Relaxed structures: Y6InAlN8

A uniaxial stress strained Y6InAlN8 along [100]. Positive strain is tensile. Indices refer to the conventional cell of the ordered crystal (C2/m). The atoms and the rest of the lattice relaxed, so that the only stress is the imposed one.

Y6InAlN8 (C2/m), -0.75% uniaxial strain along [100], relaxed in PBEsol:
{"group": "C2/m", "cell": {"a": 21.512, "b": 3.389, "c": 5.85, "beta": 94.81}, "sites": [["Al", "2a", 0, 0, 0], ["In", "2d", 0, 0.5, 0.5], ["N", "4i", 0.0551, 0.5, 0.174], ["N", "4i", 0.0562, 0, 0.7069], ["N", "4i", 0.1835, 0.5, 0.5592], ["N", "4i", 0.1855, 0, 0.0667], ["Y", "4i", 0.1184, 0, 0.3733], ["Y", "4i", 0.119, 0.5, 0.8763], ["Y", "4i", 0.25, 0.5, 0.2502]]}

Y6InAlN8 (C2/m), +0.75% uniaxial strain along [100], relaxed in PBEsol:
{"group": "C2/m", "cell": {"a": 21.837, "b": 3.377, "c": 5.835, "beta": 94.94}, "sites": [["Al", "2a", 0, 0, 0], ["In", "2d", 0, 0.5, 0.5], ["N", "4i", 0.055, 0.5, 0.1733], ["N", "4i", 0.0565, 0, 0.7056], ["N", "4i", 0.1836, 0.5, 0.559], ["N", "4i", 0.1856, 0, 0.0663], ["Y", "4i", 0.1187, 0, 0.373], ["Y", "4i", 0.1192, 0.5, 0.8758], ["Y", "4i", 0.2499, 0.5, 0.2501]]}

Y6InAlN8 (C2/m), +1.5% uniaxial strain along [100], relaxed in PBEsol:
{"group": "C2/m", "cell": {"a": 22.0, "b": 3.371, "c": 5.829, "beta": 95.03}, "sites": [["Al", "2a", 0, 0, 0], ["In", "2d", 0, 0.5, 0.5], ["N", "4i", 0.055, 0.5, 0.1728], ["N", "4i", 0.0566, 0, 0.7048], ["N", "4i", 0.1836, 0.5, 0.5589], ["N", "4i", 0.1856, 0, 0.066], ["Y", "4i", 0.1188, 0, 0.3727], ["Y", "4i", 0.1192, 0.5, 0.8754], ["Y", "4i", 0.2499, 0.5, 0.2501]]}

Y6InAlN8 (C2/m), +1.5% uniaxial strain along [100], other dimensions held, relaxed in PBEsol:
{"group": "C2/m", "cell": {"a": 22.0, "b": 3.383, "c": 5.843, "beta": 94.95}, "sites": [["Al", "2a", 0, 0, 0], ["In", "2d", 0, 0.5, 0.5], ["N", "4i", 0.0551, 0.5, 0.1736], ["N", "4i", 0.0566, 0, 0.7056], ["N", "4i", 0.1836, 0.5, 0.5591], ["N", "4i", 0.1856, 0, 0.0663], ["Y", "4i", 0.1188, 0, 0.3731], ["Y", "4i", 0.1192, 0.5, 0.8759], ["Y", "4i", 0.2499, 0.5, 0.25]]}
